Th4CuAg3As4O4 (I-42m)

This crystal was derived from ThCuAsO (P4/nmm) by replacing 75% of the Cu by Ag in an ordered pattern.

r2SCAN: meta-GGA DFT (VASP), gave the structure
HSE06: hybrid DFT (VASP), at the r2SCAN geometry
PBEsol: plane-wave DFT (VASP), relaxed for itself
MACE-MPA-0: machine-learned potential, relaxed for itself

Computing times, on virtual CPUs of a shared AMD EPYC server
Method | k-points | One run
r2SCAN (VASP) | 6×6×6 | 5.2 min on 16 CPUs
PBEsol (VASP) | 6×6×6 | 3.6 min on 12 CPUs
HSE06 (VASP) | 3×3×3 | 22 min on 16 CPUs
MACE-MPA-0 | n/a | under 1 s on 1 CPU
One run is the wall time to compute the 16-atom cell from scratch, at fixed geometry with those k-points, plus any analysis of its bands, orbitals and charges, which differs between methods.

Spin-orbit coupling is left out of the properties listed below, though the crystal holds Th. The density of states is a broadened average over interpolated bands, and can be 20% or more from the value at the Fermi level itself.

The crystal is tetragonal (I-42m). Its primitive cell in POSCAR format:
Th4CuAg3As4O4
1.0
-4.0141 4.0141 0
-4.0141 -4.0141 0
4.0141 0 8.8975
O Ag Cu As Th
4 3 1 4 4
Direct
0.25 0.25 0.5
0.75 0.75 0.5
0.2491 0.7491 0.4983
0.7509 0.2509 0.5017
0 0 0
0.5 0.5 0
0 0.5 0
0.5 0 0
0.1589 0.1423 0.8012
0.6423 0.6589 0.8012
0.3577 0.8577 0.1988
0.8411 0.3411 0.1988
0.9253 0.9238 0.3491
0.4238 0.4253 0.3491
0.5762 0.0762 0.6509
0.0747 0.5747 0.6509

Band gap (eV): r2SCAN gives 0.06, HSE06 gives 0.31, PBEsol gives 0.00
Formation energy (eV/atom): r2SCAN gives −2.079, PBEsol gives −1.926, MACE-MPA-0 gives −1.946
Volume per atom (Å³): r2SCAN gives 17.92, PBEsol gives 17.27, MACE-MPA-0 gives 17.80
Bulk modulus (GPa): MACE-MPA-0 gives 110
Density of states within 0.4 eV of E_F (states/eV per atom): PBEsol gives 0.04

At 0 K, MACE-MPA-0 finds no imaginary vibration in a supercell of 64 atoms. Its r2SCAN energy of mixing from ThCuAsO and ThAgAsO in the P4/nmm structure is +15 meV/atom.